Relaxed structures: NbPt2

In NbPt2, one Pt atom in 18 was replaced by Cd or In. All runs used one cell of 27 atoms, in which the atoms and the lattice relaxed.

Cd substituting for Pt in NbPt2 (Immm), 1 in 18, relaxed in r2SCAN:
{"group": "Imm2", "cell": {"a": 8.459, "b": 11.958, "c": 8.523}, "sites": [["Cd", "2b", 0, 0.5, 0.9949], ["Nb", "2b", 0, 0.5, 0.6503], ["Nb", "4c", 0.1667, 0, 0.1673], ["Nb", "4d", 0, 0.1662, 0.6688], ["Nb", "8e", 0.1729, 0.3283, 0.1711], ["Pt", "2b", 0, 0.5, 0.3235], ["Pt", "4c", 0.1654, 0, 0.5055], ["Pt", "4c", 0.1672, 0, 0.8318], ["Pt", "4d", 0, 0.1652, 0.332], ["Pt", "4d", 0, 0.1667, 0.0029], ["Pt", "8e", 0.1666, 0.3324, 0.501], ["Pt", "8e", 0.1672, 0.3357, 0.8315]]}

Cd substituting for Pt in NbPt2 (Immm), 1 in 18, relaxed in PBEsol:
{"group": "Imm2", "cell": {"a": 8.404, "b": 11.903, "c": 8.46}, "sites": [["Cd", "2b", 0, 0.5, 0.9954], ["Nb", "2b", 0, 0.5, 0.6516], ["Nb", "4c", 0.1668, 0, 0.1672], ["Nb", "4d", 0, 0.1662, 0.6684], ["Nb", "8e", 0.1721, 0.3286, 0.1709], ["Pt", "2b", 0, 0.5, 0.3248], ["Pt", "4c", 0.165, 0, 0.505], ["Pt", "4c", 0.1671, 0, 0.8316], ["Pt", "4d", 0, 0.1653, 0.3321], ["Pt", "4d", 0, 0.1666, 0.0027], ["Pt", "8e", 0.1666, 0.3325, 0.5012], ["Pt", "8e", 0.1673, 0.3353, 0.8315]]}

Cd substituting for Pt in NbPt2 (Immm), 1 in 18, relaxed in HSE06:
{"group": "Imm2", "cell": {"a": 8.415, "b": 11.93, "c": 8.492}, "sites": [["Cd", "2b", 0, 0.5, 0.9955], ["Nb", "2b", 0, 0.5, 0.6503], ["Nb", "4c", 0.1669, 0, 0.1673], ["Nb", "4d", 0, 0.1662, 0.6689], ["Nb", "8e", 0.1748, 0.3282, 0.1712], ["Pt", "2b", 0, 0.5, 0.3235], ["Pt", "4c", 0.1655, 0, 0.5055], ["Pt", "4c", 0.1669, 0, 0.8317], ["Pt", "4d", 0, 0.1655, 0.3317], ["Pt", "4d", 0, 0.167, 0.0031], ["Pt", "8e", 0.1667, 0.3326, 0.501], ["Pt", "8e", 0.1674, 0.3359, 0.8314]]}

In substituting for Pt in NbPt2 (Immm), 1 in 18, relaxed in r2SCAN:
{"group": "Imm2", "cell": {"a": 8.465, "b": 11.982, "c": 8.526}, "sites": [["In", "2b", 0, 0.5, 0.994], ["Nb", "2b", 0, 0.5, 0.6465], ["Nb", "4c", 0.1663, 0, 0.1668], ["Nb", "4d", 0, 0.1658, 0.6688], ["Nb", "8e", 0.1736, 0.3272, 0.1723], ["Pt", "2b", 0, 0.5, 0.3231], ["Pt", "4c", 0.166, 0, 0.5067], ["Pt", "4c", 0.1672, 0, 0.832], ["Pt", "4d", 0, 0.1644, 0.3322], ["Pt", "4d", 0, 0.1663, 0.0032], ["Pt", "8e", 0.1665, 0.3319, 0.5009], ["Pt", "8e", 0.1668, 0.3359, 0.8311]]}

In substituting for Pt in NbPt2 (Immm), 1 in 18, relaxed in PBEsol:
{"group": "Imm2", "cell": {"a": 8.41, "b": 11.929, "c": 8.464}, "sites": [["In", "2b", 0, 0.5, 0.9947], ["Nb", "2b", 0, 0.5, 0.6478], ["Nb", "4c", 0.1664, 0, 0.1668], ["Nb", "4d", 0, 0.1658, 0.6685], ["Nb", "8e", 0.1728, 0.3274, 0.172], ["Pt", "2b", 0, 0.5, 0.3244], ["Pt", "4c", 0.1655, 0, 0.5061], ["Pt", "4c", 0.1672, 0, 0.8317], ["Pt", "4d", 0, 0.1646, 0.3322], ["Pt", "4d", 0, 0.1662, 0.003], ["Pt", "8e", 0.1666, 0.3321, 0.501], ["Pt", "8e", 0.1671, 0.3354, 0.8311]]}

In substituting for Pt in NbPt2 (Immm), 1 in 18, relaxed in HSE06:
{"group": "Imm2", "cell": {"a": 8.421, "b": 11.955, "c": 8.493}, "sites": [["In", "2b", 0, 0.5, 0.995], ["Nb", "2b", 0, 0.5, 0.6464], ["Nb", "4c", 0.1659, 0, 0.1668], ["Nb", "4d", 0, 0.1659, 0.669], ["Nb", "8e", 0.1755, 0.3269, 0.1723], ["Pt", "2b", 0, 0.5, 0.3228], ["Pt", "4c", 0.166, 0, 0.5065], ["Pt", "4c", 0.1668, 0, 0.8319], ["Pt", "4d", 0, 0.1648, 0.332], ["Pt", "4d", 0, 0.1667, 0.0034], ["Pt", "8e", 0.1666, 0.3322, 0.5008], ["Pt", "8e", 0.1668, 0.3362, 0.8312]]}
